Monoclinic Gd2SnGe6 from first principles

The starting structure is that of Nd2AlGe6 (C2/m), with Nd replaced by Gd, and Al replaced by Sn.

Method
VASP relaxed the atoms and the lattice in PBE+U, with PBE PAW potentials (Ge_d, Sn_d, Gd), a 520 eV cutoff, Gaussian smearing of 0.1 eV, U = 6 eV on Gd f and 4×4×3 k-points along the computed cell's own vectors. The spins are collinear and spin–orbit coupling is left out, so no moment has an orbital part. An atom's moment is the part within a sphere round it, so the atoms' moments needn't add up to the cell's. In a test, a search of spin orders like the one below ended with antiparallel spins for three in four known antiferromagnets, and with parallel ones for seven in eight ferromagnets.

Computing times, on virtual CPUs of a shared Intel Xeon server
Method | k-points | Work | Runs | Total CPU time
PBE+U (VASP) | 4×4×3 | 1 cell of 18 atoms, relaxed | 8 | 27 h
A total includes any relaxation, mostly from another method's geometry, and further runs for band edges, spin states, other properties or references, whose cells and meshes can differ.

The PBE+U formation energy is against the pure elements, each relaxed by the same method, and has no fitted corrections. In a test on known compounds, such values lay typically 0.05 eV per atom from measured enthalpies, and over 0.18 in one case of ten. It doesn't show whether the crystal is stable against other compounds.

Structure
The crystal is monoclinic (C2/m). Its 18-atom cell in fractional coordinates:
a, b, c = 6.337, 6.337, 10.503 Å; α, β, γ = 99.49°, 99.49°, 89.82°
Ge 0.8499 0.8499 0.4614
Ge 0.1501 0.1501 0.5386
Ge 0.6267 0.6267 0.5896
Ge 0.3733 0.3733 0.4104
Ge 0.9202 0.5153 0.8828
Ge 0.5153 0.9202 0.8828
Ge 0.0798 0.4847 0.1172
Ge 0.4847 0.0798 0.1172
Ge 0.9191 0.9191 0.8818
Ge 0.0809 0.0809 0.1182
Ge 0.5159 0.5159 0.8821
Ge 0.4841 0.4841 0.1179
Sn 0.1962 0.1962 0.8031
Sn 0.8038 0.8038 0.1969
Gd 0.159 0.6539 0.6608
Gd 0.6539 0.159 0.6608
Gd 0.841 0.3461 0.3392
Gd 0.3461 0.841 0.3392

Spin moments in μB, in the same order of atoms:
PBE+U: 0.00 0.00 0.00 0.00 0.00 0.00 0.00 0.00 0.00 0.00 0.00 0.00 0.00 0.00 6.93 −6.93 −6.93 6.93

Results
Net spin moment of the 18-atom cell: PBE+U gives 0.00 μB
Formation energy: PBE+U gives −0.281 eV/atom
Volume: PBE+U gives 22.79 Å³ per atom

In PBE+U the state given has antiparallel spins that cancel, and no gap or one of under 0.1 eV. Its spins started with sizes of 7 μB on Gd. The crystal was first relaxed from a start with parallel spins, and two other patterns of signs were then tried at that geometry. The lower lay 8 meV per atom of Gd below the first state, so it was relaxed in its turn and is the one given. The first had parallel spins, with a net moment of 28.33 μB for this cell. So small a difference leaves the true order open. The relaxation kept the symmetry of the atoms and their starting spins. Any distortions of under 0.02 Å were then averaged out.